Relaxed structures: Ti3Ru2NiGa2Al

In Ti3Ru2NiGa2Al, a fraction x of the Ti atoms was replaced by Hf. Every composition used one cell of 9 atoms with 3 of these sites, and the atoms and the lattice relaxed.

Ti3Ru2NiGa2Al (Amm2), relaxed in AM05 (VASP):
{"group": "Amm2", "cell": {"a": 3.025, "b": 12.108, "c": 6.999}, "sites": [["Al", "2b", 0.5, 0, 0.6461], ["Ga", "4e", 0.5, 0.1348, 0.2513], ["Ni", "2a", 0, 0, 0.3815], ["Ru", "4e", 0.5, 0.1638, 0.8809], ["Ti", "2a", 0, 0, 0.9965], ["Ti", "4d", 0, 0.1985, 0.578]]}

HfTi2Ru2NiGa2Al (Amm2), relaxed in PBEsol (GPAW):
{"group": "Amm2", "cell": {"a": 3.119, "b": 12.328, "c": 6.981}, "sites": [["Al", "2b", 0.5, 0, 0.3611], ["Ga", "4e", 0.5, 0.1347, 0.7434], ["Hf", "2a", 0, 0, 0.0091], ["Ni", "2a", 0, 0, 0.619], ["Ru", "4e", 0.5, 0.1691, 0.1215], ["Ti", "4d", 0, 0.1977, 0.4182]]}

HfTi2Ru2NiGa2Al (Amm2), relaxed in AM05 (VASP):
{"group": "Amm2", "cell": {"a": 3.105, "b": 12.3, "c": 6.973}, "sites": [["Al", "2b", 0.5, 0, 0.3611], ["Ga", "4e", 0.5, 0.135, 0.7435], ["Hf", "2a", 0, 0, 0.0085], ["Ni", "2a", 0, 0, 0.6201], ["Ru", "4e", 0.5, 0.1686, 0.1212], ["Ti", "4d", 0, 0.1979, 0.4182]]}

Hf2TiRu2NiGa2Al (Pm), relaxed in PBEsol (GPAW):
{"group": "Pm", "cell": {"a": 7.05, "b": 3.199, "c": 7.052, "beta": 118.99}, "sites": [["Al", "1b", 0.6413, 0.5, 0.005], ["Ga", "1b", 0.1216, 0.5, 0.7371], ["Ga", "1b", 0.3906, 0.5, 0.2621], ["Hf", "1a", 0.3833, 0, 0.601], ["Hf", "1a", 0.9913, 0, 0.0031], ["Ni", "1a", 0.3827, 0, 0.9992], ["Ru", "1b", 0.0371, 0.5, 0.3341], ["Ru", "1b", 0.72, 0.5, 0.6622], ["Ti", "1a", 0.7766, 0, 0.3962]]}

Hf3Ru2NiGa2Al (Amm2), relaxed in PBEsol (GPAW):
{"group": "Amm2", "cell": {"a": 3.271, "b": 12.329, "c": 7.129}, "sites": [["Al", "2b", 0.5, 0, 0.6374], ["Ga", "4e", 0.5, 0.1294, 0.2558], ["Hf", "2a", 0, 0, 0.9908], ["Hf", "4d", 0, 0.2003, 0.5801], ["Ni", "2a", 0, 0, 0.3836], ["Ru", "4e", 0.5, 0.1644, 0.8805]]}
